Relaxed structures: SrLaNiO4

In SrLaNiO4, one Ni atom in 5 was replaced by Co or Cd. All runs used one cell of 35 atoms, in which the atoms and the lattice relaxed.

SrLaNiO4 (I4mm), spin-polarized, relaxed in r2SCAN:
{"group": "I4mm", "cell": {"a": 3.822, "c": 12.372}, "sites": [["La", "2a", 0, 0, 0.7205], ["Ni", "2a", 0, 0, 0.3641], ["O", "2a", 0, 0, 0.199], ["O", "2a", 0, 0, 0.5276], ["O", "4b", 0, 0.5, 0.355], ["Sr", "2a", 0, 0, 0.9998]]}

SrLaNiO4 (I4mm), spin-polarized, relaxed in PBEsol (doubtful):
{"group": "I4mm", "cell": {"a": 3.814, "c": 12.108}, "sites": [["La", "2a", 0, 0, 0.7213], ["Ni", "2a", 0, 0, 0.3636], ["O", "2a", 0, 0, 0.2005], ["O", "2a", 0, 0, 0.526], ["O", "4b", 0, 0.5, 0.355], ["Sr", "2a", 0, 0, 0.9995]]}

Co substituting for Ni in SrLaNiO4 (I4mm), 1 in 5, spin-polarized, relaxed in r2SCAN:
{"group": "I4", "cell": {"a": 8.544, "c": 12.34}, "sites": [["Co", "2a", 0, 0, 0.8362], ["La", "2a", 0, 0, 0.4804], ["La", "8c", 0.0996, 0.2994, 0.9791], ["Ni", "8c", 0.0997, 0.2995, 0.3354], ["O", "2a", 0, 0, 0.676], ["O", "2a", 0, 0, 0.9992], ["O", "4b", 0, 0.5, 0.3451], ["O", "8c", 0.0983, 0.2973, 0.5007], ["O", "8c", 0.0998, 0.2997, 0.1725], ["O", "8c", 0.1009, 0.8012, 0.3436], ["O", "8c", 0.101, 0.8026, 0.8465], ["Sr", "2a", 0, 0, 0.1991], ["Sr", "8c", 0.0991, 0.2992, 0.7005]]}

Co substituting for Ni in SrLaNiO4 (I4mm), 1 in 5, spin-polarized, relaxed in PBEsol (doubtful):
{"group": "I4", "cell": {"a": 8.505, "c": 12.146}, "sites": [["Co", "2a", 0, 0, 0.4331], ["La", "2a", 0, 0, 0.0782], ["La", "8c", 0.0998, 0.2995, 0.579], ["Ni", "8c", 0.101, 0.3003, 0.9356], ["O", "2a", 0, 0, 0.2743], ["O", "2a", 0, 0, 0.6], ["O", "4b", 0, 0.5, 0.4446], ["O", "8c", 0.0972, 0.7984, 0.9441], ["O", "8c", 0.0993, 0.8028, 0.4474], ["O", "8c", 0.1007, 0.299, 0.0995], ["O", "8c", 0.1008, 0.301, 0.774], ["Sr", "2a", 0, 0, 0.8], ["Sr", "8c", 0.0999, 0.3005, 0.3003]]}

Cd substituting for Ni in SrLaNiO4 (I4mm), 1 in 5, spin-polarized, relaxed in r2SCAN:
{"group": "I4", "cell": {"a": 8.664, "c": 12.42}, "sites": [["Cd", "2a", 0, 0, 0.4295], ["La", "2a", 0, 0, 0.0752], ["La", "8c", 0.1008, 0.3018, 0.5804], ["Ni", "8c", 0.095, 0.2988, 0.938], ["O", "2a", 0, 0, 0.2548], ["O", "2a", 0, 0, 0.6116], ["O", "4b", 0, 0.5, 0.4465], ["O", "8c", 0.0943, 0.3012, 0.1006], ["O", "8c", 0.0966, 0.3013, 0.7733], ["O", "8c", 0.101, 0.7982, 0.9446], ["O", "8c", 0.1073, 0.782, 0.4459], ["Sr", "2a", 0, 0, 0.8024], ["Sr", "8c", 0.1018, 0.3046, 0.2993]]}

Cd substituting for Ni in SrLaNiO4 (I4mm), 1 in 5, spin-polarized, relaxed in PBEsol (doubtful):
{"group": "I4", "cell": {"a": 8.648, "c": 12.205}, "sites": [["Cd", "2a", 0, 0, 0.9706], ["La", "2a", 0, 0, 0.3274], ["La", "8c", 0.1004, 0.6981, 0.82], ["Ni", "8c", 0.0947, 0.7005, 0.4619], ["O", "2a", 0, 0, 0.147], ["O", "2a", 0, 0, 0.7871], ["O", "4b", 0, 0.5, 0.4547], ["O", "8c", 0.0939, 0.6969, 0.3007], ["O", "8c", 0.0966, 0.6983, 0.6251], ["O", "8c", 0.1005, 0.2042, 0.4548], ["O", "8c", 0.1064, 0.2177, 0.9535], ["Sr", "2a", 0, 0, 0.5965], ["Sr", "8c", 0.1019, 0.6953, 0.1008]]}
